Cubic Sb2Ti2O7 from first principles

Sb2Ti2O7 was modelled from Bi2Sn2O7 (Fd-3m) by replacing Bi by Sb, then replacing Sn by Ti.

PBEsol: plane-wave DFT (our DFT code), gave the structure
SevenNet-0: machine-learned potential, relaxed for itself
r2SCAN: meta-GGA DFT (VASP), relaxed for itself

Computing times, on virtual CPUs of a shared Intel Xeon (Granite Rapids) server
Method | k-points | One run
PBEsol (our DFT code) | 4×4×4 | 38 s on 1 CPU
r2SCAN (VASP) | 4×4×4 | not given
SevenNet-0 | n/a | under 1 s on 1 CPU
One run is the wall time to compute the 22-atom cell from scratch, at fixed geometry with those k-points, plus any analysis of its bands, orbitals and charges, which differs between methods.

A machine-learned potential finds that this structure, once disturbed, distorts and gains at least 120 meV per atom. Spin-orbit coupling is left out of the properties listed below, though the crystal holds Sb.

The crystal is cubic (Fd-3m). Its primitive cell in extended XYZ format, in Å:
22
Lattice="0 5.0775 5.0775 5.0775 0 5.0775 5.0775 5.0775 0" pbc="T T T"
O 0 0 0
O 2.539 2.539 2.539
O 7.616 9.674 7.616
O 5.077 7.135 5.077
O 7.616 7.616 9.674
O 9.674 7.616 7.616
O 5.559 7.616 7.616
O 7.616 7.616 5.559
O 7.616 5.559 7.616
O 7.135 5.077 5.077
O 3.02 5.077 5.077
O 5.077 3.02 5.077
O 5.077 5.077 7.135
O 5.077 5.077 3.02
Ti 3.808 3.808 6.347
Ti 3.808 6.347 3.808
Ti 6.347 3.808 3.808
Ti 6.347 6.347 6.347
Sb 3.808 3.808 1.269
Sb 3.808 1.269 3.808
Sb 1.269 3.808 3.808
Sb 1.269 1.269 1.269

At 0 K, PBEsol finds it unstable, with imaginary vibration at the zone centre (down to 204i cm⁻¹).

Method | Band gap (eV) | Formation energy (eV/atom) | Volume per atom (Å³) | Bulk modulus (GPa)
PBEsol | 1.93 | −2.186 | 11.90 | 183
SevenNet-0 | n/a | −2.149 | 12.26 | 167
r2SCAN | 2.20 | −2.318 | 12.00 | n/a

In PBEsol the gap is direct; the valence edge is mainly O p and Sb s; the conduction edge is mainly Ti d and Sb p.